Relaxed structures: VRuRhZn

In VRuRhZn, every Rh atom was replaced by Cu, Ag or Au. Each began in the structure of VRuRhZn, and the atoms and the lattice relaxed within its symmetry.

VRuRhZn (F-43m), relaxed in BLYP (Quantum ESPRESSO):
{"group": "F-43m", "cell": {"a": 6.098}, "sites": [["Rh", "4d", 0.25, 0.25, 0.75], ["Ru", "4c", 0.25, 0.25, 0.25], ["V", "4a", 0, 0, 0], ["Zn", "4b", 0, 0, 0.5]]}

VRuCuZn (F-43m), spin-polarized, unstable to distortion according to a learned potential, relaxed in PBEsol (our DFT code):
{"group": "F-43m", "cell": {"a": 5.892}, "sites": [["Cu", "4d", 0.25, 0.25, 0.75], ["Ru", "4c", 0.25, 0.25, 0.25], ["V", "4a", 0, 0, 0], ["Zn", "4b", 0, 0, 0.5]]}

VRuCuZn (F-43m), spin-polarized, unstable to distortion according to a learned potential, relaxed in HSEsol (our DFT code) (doubtful):
{"group": "F-43m", "cell": {"a": 5.91}, "sites": [["Cu", "4d", 0.25, 0.25, 0.75], ["Ru", "4c", 0.25, 0.25, 0.25], ["V", "4a", 0, 0, 0], ["Zn", "4b", 0, 0, 0.5]]}

VRuCuZn (F-43m), spin-polarized, unstable to distortion according to a learned potential, relaxed in HSE06 (our DFT code) (doubtful):
{"group": "F-43m", "cell": {"a": 5.977}, "sites": [["Cu", "4d", 0.25, 0.25, 0.75], ["Ru", "4c", 0.25, 0.25, 0.25], ["V", "4a", 0, 0, 0], ["Zn", "4b", 0, 0, 0.5]]}

VRuAgZn (F-43m), spin-polarized, unstable to distortion according to a learned potential, relaxed in PBEsol (our DFT code):
{"group": "F-43m", "cell": {"a": 6.08}, "sites": [["Ag", "4d", 0.25, 0.25, 0.75], ["Ru", "4c", 0.25, 0.25, 0.25], ["V", "4a", 0, 0, 0], ["Zn", "4b", 0, 0, 0.5]]}

VRuAgZn (F-43m), spin-polarized, unstable to distortion according to a learned potential, relaxed in HSEsol (our DFT code):
{"group": "F-43m", "cell": {"a": 6.102}, "sites": [["Ag", "4d", 0.25, 0.25, 0.75], ["Ru", "4c", 0.25, 0.25, 0.25], ["V", "4a", 0, 0, 0], ["Zn", "4b", 0, 0, 0.5]]}

VRuAgZn (F-43m), spin-polarized, unstable to distortion according to a learned potential, relaxed in HSE06 (our DFT code):
{"group": "F-43m", "cell": {"a": 6.177}, "sites": [["Ag", "4d", 0.25, 0.25, 0.75], ["Ru", "4c", 0.25, 0.25, 0.25], ["V", "4a", 0, 0, 0], ["Zn", "4b", 0, 0, 0.5]]}

VRuAuZn (F-43m), spin-polarized, unstable to distortion according to a learned potential, relaxed in PBEsol (our DFT code):
{"group": "F-43m", "cell": {"a": 6.098}, "sites": [["Au", "4d", 0.25, 0.25, 0.75], ["Ru", "4c", 0.25, 0.25, 0.25], ["V", "4a", 0, 0, 0], ["Zn", "4b", 0, 0, 0.5]]}

VRuAuZn (F-43m), spin-polarized, unstable to distortion according to a learned potential, relaxed in BLYP (Quantum ESPRESSO):
{"group": "F-43m", "cell": {"a": 6.293}, "sites": [["Au", "4d", 0.25, 0.25, 0.75], ["Ru", "4c", 0.25, 0.25, 0.25], ["V", "4a", 0, 0, 0], ["Zn", "4b", 0, 0, 0.5]]}

VRuAuZn (F-43m), spin-polarized, unstable to distortion according to a learned potential, relaxed in HSEsol (our DFT code):
{"group": "F-43m", "cell": {"a": 6.106}, "sites": [["Au", "4d", 0.25, 0.25, 0.75], ["Ru", "4c", 0.25, 0.25, 0.25], ["V", "4a", 0, 0, 0], ["Zn", "4b", 0, 0, 0.5]]}

VRuAuZn (F-43m), spin-polarized, unstable to distortion according to a learned potential, relaxed in HSE06 (our DFT code):
{"group": "F-43m", "cell": {"a": 6.17}, "sites": [["Au", "4d", 0.25, 0.25, 0.75], ["Ru", "4c", 0.25, 0.25, 0.25], ["V", "4a", 0, 0, 0], ["Zn", "4b", 0, 0, 0.5]]}

VRuAgZn (F-43m), held on the lattice of VRuRhZn, spin-polarized, relaxed in r2SCAN (our DFT code):
{"group": "F-43m", "cell": {"a": 5.961}, "sites": [["Ag", "4d", 0.25, 0.25, 0.75], ["Ru", "4c", 0.25, 0.25, 0.25], ["V", "4a", 0, 0, 0], ["Zn", "4b", 0, 0, 0.5]]}

VRuAgZn (F-43m), held on the lattice of VRuRhZn, spin-polarized, relaxed in PBEsol (our DFT code):
{"group": "F-43m", "cell": {"a": 5.934}, "sites": [["Ag", "4d", 0.25, 0.25, 0.75], ["Ru", "4c", 0.25, 0.25, 0.25], ["V", "4a", 0, 0, 0], ["Zn", "4b", 0, 0, 0.5]]}

VRuAgZn (F-43m), held on the lattice of VRuRhZn, spin-polarized, relaxed in HSEsol (our DFT code):
{"group": "F-43m", "cell": {"a": 5.897}, "sites": [["Ag", "4d", 0.25, 0.25, 0.75], ["Ru", "4c", 0.25, 0.25, 0.25], ["V", "4a", 0, 0, 0], ["Zn", "4b", 0, 0, 0.5]]}

VRuAgZn (F-43m), held on the lattice of VRuRhZn, spin-polarized, relaxed in HSE06 (our DFT code):
{"group": "F-43m", "cell": {"a": 5.944}, "sites": [["Ag", "4d", 0.25, 0.25, 0.75], ["Ru", "4c", 0.25, 0.25, 0.25], ["V", "4a", 0, 0, 0], ["Zn", "4b", 0, 0, 0.5]]}
